Relaxed structures: PtPdSi

In PtPdSi, every Pt atom was replaced by Co or Ni. Each began in the structure of PtPdSi, and the atoms and the lattice relaxed within its symmetry.

NiPdSi (F-43m), relaxed in PBE (VASP):
{"group": "F-43m", "cell": {"a": 5.541}, "sites": [["Ni", "4d", 0.25, 0.25, 0.75], ["Pd", "4c", 0.25, 0.25, 0.25], ["Si", "4a", 0, 0, 0]]}

NiPdSi (F-43m), held on the lattice of PtPdSi, spin-polarized, relaxed in PBE (VASP):
{"group": "F-43m", "cell": {"a": 5.732}, "sites": [["Ni", "4c", 0.25, 0.25, 0.25], ["Pd", "4d", 0.25, 0.25, 0.75], ["Si", "4a", 0, 0, 0]]}
